Relaxed structures: Y3TaO7

In Y3TaO7, a fraction x of the Ta atoms was replaced by Nb. Every composition used one cell of 22 atoms with 2 of these sites, and the atoms and the lattice relaxed.

Y3TaO7 (C2221), relaxed in r2SCAN (VASP):
{"group": "C222_1", "cell": {"a": 7.503, "b": 10.499, "c": 7.438}, "sites": [["O", "4b", 0, 0.1289, 0.25], ["O", "4b", 0, 0.1395, 0.75], ["O", "4b", 0, 0.4329, 0.75], ["O", "8c", 0.1814, 0.3717, 0.0421], ["O", "8c", 0.2047, 0.3771, 0.4751], ["Ta", "4a", 0.0017, 0.5, 0], ["Y", "4a", 0.0312, 0, 0], ["Y", "8c", 0.2329, 0.2673, 0.7576]]}

Y3TaO7 (C2221), relaxed in OFR2 (VASP):
{"group": "C222_1", "cell": {"a": 7.457, "b": 10.447, "c": 7.409}, "sites": [["O", "4b", 0, 0.1289, 0.25], ["O", "4b", 0, 0.139, 0.75], ["O", "4b", 0, 0.431, 0.75], ["O", "8c", 0.1827, 0.3715, 0.0433], ["O", "8c", 0.2059, 0.3767, 0.4754], ["Ta", "4a", 0.0016, 0.5, 0], ["Y", "4a", 0.0309, 0, 0], ["Y", "8c", 0.2324, 0.2679, 0.7583]]}

Y6TaNbO14 (C2), relaxed in PBEsol (VASP):
{"group": "C2", "cell": {"a": 10.431, "b": 7.469, "c": 7.392, "beta": 90.01}, "sites": [["Nb", "2b", 0, 0.5026, 0.5], ["O", "4c", 0.07, 0.5007, 0.2497], ["O", "4c", 0.1232, 0.2933, 0.5226], ["O", "4c", 0.1233, 0.7067, 0.9759], ["O", "4c", 0.1286, 0.6784, 0.5461], ["O", "4c", 0.1286, 0.3189, 0.9551], ["O", "4c", 0.1289, 0.9998, 0.25], ["O", "4c", 0.1392, 0.9997, 0.7493], ["Ta", "2a", 0, 0.4993, 0], ["Y", "2a", 0, 0.9668, 0], ["Y", "2b", 0, 0.0354, 0.5], ["Y", "4c", 0.231, 0.2683, 0.2403], ["Y", "4c", 0.2321, 0.7323, 0.2594]]}

Y6TaNbO14 (C2), relaxed in OFR2 (VASP):
{"group": "C2", "cell": {"a": 10.441, "b": 7.462, "c": 7.403, "beta": 90.02}, "sites": [["Nb", "2b", 0, 0.503, 0.5], ["O", "4c", 0.0698, 0.5007, 0.2497], ["O", "4c", 0.1233, 0.2936, 0.523], ["O", "4c", 0.1234, 0.7062, 0.9753], ["O", "4c", 0.1283, 0.3173, 0.956], ["O", "4c", 0.1284, 0.6799, 0.5452], ["O", "4c", 0.1289, 0.9997, 0.25], ["O", "4c", 0.139, 0.9997, 0.7493], ["Ta", "2a", 0, 0.499, 0], ["Y", "2a", 0, 0.9684, 0], ["Y", "2b", 0, 0.0341, 0.5], ["Y", "4c", 0.2311, 0.2681, 0.2408], ["Y", "4c", 0.2323, 0.7324, 0.2588]]}

Y3NbO7 (C2221), relaxed in PBEsol (VASP):
{"group": "C222_1", "cell": {"a": 7.473, "b": 10.424, "c": 7.384}, "sites": [["Nb", "4a", 0.002, 0.5, 0], ["O", "4b", 0, 0.1289, 0.25], ["O", "4b", 0, 0.1392, 0.75], ["O", "4b", 0, 0.4294, 0.75], ["O", "8c", 0.1785, 0.3716, 0.0466], ["O", "8c", 0.207, 0.3767, 0.4774], ["Y", "4a", 0.0359, 0, 0], ["Y", "8c", 0.2318, 0.2688, 0.7602]]}

Y3NbO7 (C2221), relaxed in OFR2 (VASP):
{"group": "C222_1", "cell": {"a": 7.467, "b": 10.434, "c": 7.396}, "sites": [["Nb", "4a", 0.0024, 0.5, 0], ["O", "4b", 0, 0.129, 0.25], ["O", "4b", 0, 0.1391, 0.75], ["O", "4b", 0, 0.4295, 0.75], ["O", "8c", 0.18, 0.3718, 0.0458], ["O", "8c", 0.2066, 0.3766, 0.477], ["Y", "4a", 0.0347, 0, 0], ["Y", "8c", 0.2319, 0.2686, 0.7597]]}
